Relaxed structures: Ga4Al3Sb7

In Ga4Al3Sb7, one Sb atom in 21 (site 1 of 7) was replaced by As or Te. All runs used one cell of 42 atoms, in which the atoms and the lattice relaxed.

Ga4Al3Sb7 (Cm), relaxed in r2SCAN:
{"group": "Cm", "cell": {"a": 18.95, "b": 4.355, "c": 10.643, "beta": 111.96}, "sites": [["Al", "2a", 0.0008, 0, 0.9999], ["Al", "2a", 0.2856, 0, 0.8578], ["Al", "2a", 0.357, 0.5, 0.5705], ["Ga", "2a", 0.0715, 0.5, 0.7132], ["Ga", "2a", 0.1422, 0, 0.4281], ["Ga", "2a", 0.2145, 0.5, 0.1436], ["Ga", "2a", 0.4289, 0, 0.2863], ["Sb", "2a", 0.0723, 0.5, 0.9638], ["Sb", "2a", 0.1424, 0, 0.6779], ["Sb", "2a", 0.2132, 0.5, 0.3923], ["Sb", "2a", 0.2859, 0, 0.109], ["Sb", "2a", 0.3572, 0.5, 0.8216], ["Sb", "2a", 0.4287, 0, 0.5355], ["Sb", "2a", 0.4997, 0.5, 0.2503]]}

As substituting for Sb (site 1 of 7) in Ga4Al3Sb7 (Cm), 1 in 21, relaxed in r2SCAN:
42
Lattice="3.9678 0 -9.8293 9.4357 -6.5077 0.005 -9.4357 -6.5077 -0.005" pbc="T T T"
Al -5.459 -6.505 -9.831
Al 3.977 -4.341 -9.826
Sb 8.929 -8.677 -8.767
Sb -0.496 -6.519 -8.79
Sb 8.94 -4.327 -8.785
Ga -1.998 -4.337 -8.452
Ga -1.979 -8.677 -8.388
Ga 7.438 -6.509 -8.447
Sb 2.958 -13.004 -7.358
Sb 2.95 -8.677 -7.415
Sb 2.958 -4.35 -7.358
Ga 1.462 -10.833 -6.999
Ga 1.462 -6.521 -6.999
Ga 1.488 -2.169 -7.015
Sb 6.445 -6.498 -5.988
Sb -2.991 -4.348 -5.993
Sb -2.98 -8.677 -5.927
Ga 4.958 -8.677 -5.671
Ga -4.484 -6.514 -5.622
Ga 4.952 -4.332 -5.617
Sb 0.502 -2.169 -4.558
Sb 0.488 -10.83 -4.53
Sb 0.488 -6.523 -4.53
Al 8.443 -6.507 -4.215
Al -0.992 -4.339 -4.22
Al -1.037 -8.677 -4.071
Sb 3.974 -8.677 -3.198
Sb -5.434 -6.528 -3.15
Sb 4.002 -4.318 -3.145
Ga 2.512 -10.858 -2.812
Ga 2.512 -6.496 -2.812
Ga 2.491 -2.169 -2.802
As -1.987 -8.677 -1.753
Sb -1.993 -4.368 -1.754
Sb 7.442 -6.479 -1.749
Al 5.952 -8.677 -1.412
Al -3.394 -6.628 -1.417
Al 6.042 -4.218 -1.412
Sb 1.473 -10.825 -0.373
Sb 1.473 -6.529 -0.373
Sb 1.509 -2.169 -0.327
Al -0.101 -8.677 -0.103

As substituting for Sb (site 1 of 7) in Ga4Al3Sb7 (Cm), 1 in 21, relaxed in PBEsol:
42
Lattice="3.9527 0 -9.7919 9.402 -6.4886 0.0058 -9.402 -6.4886 -0.0058" pbc="T T T"
Al -5.439 -6.485 -9.794
Al 3.963 -4.329 -9.788
Sb -0.497 -6.499 -8.756
Sb 8.895 -8.651 -8.73
Sb 8.905 -4.316 -8.75
Ga -1.97 -8.651 -8.355
Ga 7.411 -6.489 -8.415
Ga -1.991 -4.325 -8.421
Sb 2.937 -8.651 -7.386
Sb 2.945 -12.965 -7.328
Sb 2.945 -4.338 -7.328
Ga 1.456 -10.801 -6.973
Ga 1.456 -6.502 -6.973
Ga 1.485 -2.163 -6.99
Sb 6.419 -6.478 -5.966
Sb -2.983 -4.337 -5.972
Sb -2.971 -8.651 -5.905
Ga 4.942 -8.651 -5.652
Ga -4.468 -6.495 -5.602
Ga 4.934 -4.319 -5.596
Sb 0.487 -10.799 -4.512
Sb 0.487 -6.504 -4.512
Sb 0.502 -2.163 -4.542
Al 8.412 -6.488 -4.2
Al -0.99 -4.326 -4.206
Al -1.032 -8.651 -4.057
Sb 3.958 -8.651 -3.19
Sb -5.416 -6.509 -3.138
Sb 3.986 -4.305 -3.132
Ga 2.505 -10.826 -2.801
Ga 2.505 -6.476 -2.801
Ga 2.482 -2.163 -2.79
As -1.981 -8.651 -1.746
Sb 7.413 -6.46 -1.74
Sb -1.989 -4.354 -1.746
Al 5.928 -8.651 -1.406
Al -3.382 -6.608 -1.411
Al 6.02 -4.206 -1.405
Sb 1.47 -10.792 -0.372
Sb 1.47 -6.511 -0.372
Sb 1.506 -2.163 -0.324
Al -0.1 -8.651 -0.103

Te substituting for Sb (site 1 of 7) in Ga4Al3Sb7 (Cm), 1 in 21, relaxed in r2SCAN:
42
Lattice="4.0014 0 -9.893 9.5053 -6.5712 0.0009 -9.5053 -6.5712 -0.0009" pbc="T T T"
Al -5.495 -6.574 -9.877
Al 4.01 -4.378 -9.876
Al 4.083 -8.762 -9.831
Sb 9.003 -8.762 -8.819
Sb -0.512 -6.58 -8.802
Sb 8.993 -4.373 -8.802
Ga -2.008 -8.762 -8.472
Ga 7.511 -6.58 -8.481
Ga -1.995 -4.372 -8.482
Sb 2.977 -8.762 -7.409
Sb 2.988 -4.376 -7.407
Sb 2.988 -0.005 -7.407
Ga 1.508 -10.96 -7.059
Ga 1.508 -6.564 -7.059
Ga 1.502 -2.19 -7.059
Sb -3.035 -8.762 -6.009
Sb 6.489 -6.571 -6.023
Sb -3.016 -4.381 -6.024
Ga 5.007 -8.762 -5.673
Ga -4.505 -6.56 -5.666
Ga 5 -4.392 -5.665
Sb 0.51 -10.966 -4.581
Sb 0.51 -6.558 -4.581
Sb 0.5 -2.19 -4.592
Al -0.962 -8.762 -4.331
Al 8.501 -6.577 -4.259
Al -1.004 -4.375 -4.26
Sb 4.007 -8.762 -3.198
Sb -5.516 -6.584 -3.198
Sb 3.99 -4.368 -3.197
Ga 2.529 -10.944 -2.835
Ga 2.529 -6.579 -2.835
Ga 2.495 -2.19 -2.824
Te -2.003 -8.762 -1.765
Sb 7.516 -6.576 -1.768
Sb -1.989 -4.376 -1.769
Al 5.996 -8.762 -1.408
Al -3.557 -6.499 -1.395
Al 5.948 -4.453 -1.394
Sb 1.512 -10.965 -0.368
Sb 1.512 -6.559 -0.368
Sb 1.503 -2.19 -0.348

Te substituting for Sb (site 1 of 7) in Ga4Al3Sb7 (Cm), 1 in 21, relaxed in PBEsol:
42
Lattice="3.9864 0 -9.8528 9.4706 -6.5496 0.0012 -9.4706 -6.5496 -0.0012" pbc="T T T"
Al 4.067 -8.733 -9.795
Al -5.474 -6.552 -9.837
Al 3.997 -4.364 -9.836
Sb 8.969 -8.733 -8.781
Sb -0.513 -6.558 -8.761
Sb 8.958 -4.358 -8.76
Ga -1.987 -4.357 -8.45
Ga -2 -8.733 -8.434
Ga 7.483 -6.559 -8.449
Sb 2.96 -8.733 -7.378
Sb 12.444 -6.554 -7.373
Sb 2.974 -4.362 -7.375
Ga 1.501 -10.924 -7.028
Ga 1.501 -6.542 -7.028
Ga 1.496 -2.183 -7.03
Sb -3.03 -8.733 -5.984
Sb 6.462 -6.549 -6.002
Sb -3.009 -4.367 -6.003
Ga 4.988 -8.733 -5.655
Ga -4.49 -6.538 -5.643
Ga 4.981 -4.378 -5.642
Sb 0.51 -10.932 -4.559
Sb 0.51 -6.534 -4.559
Sb 0.499 -2.183 -4.573
Al -0.96 -8.733 -4.31
Al 8.468 -6.556 -4.244
Al -1.002 -4.359 -4.245
Sb 3.993 -8.733 -3.189
Sb -5.497 -6.564 -3.186
Sb 3.974 -4.352 -3.185
Ga 2.525 -10.909 -2.824
Ga 2.525 -6.557 -2.824
Ga 2.485 -2.183 -2.811
Te -1.996 -8.733 -1.757
Sb 7.49 -6.555 -1.761
Sb -1.981 -4.361 -1.762
Al 5.975 -8.733 -1.402
Al -3.542 -6.481 -1.388
Al 5.929 -4.435 -1.387
Sb 1.51 -10.93 -0.369
Sb 1.51 -6.536 -0.369
Sb 1.501 -2.183 -0.345
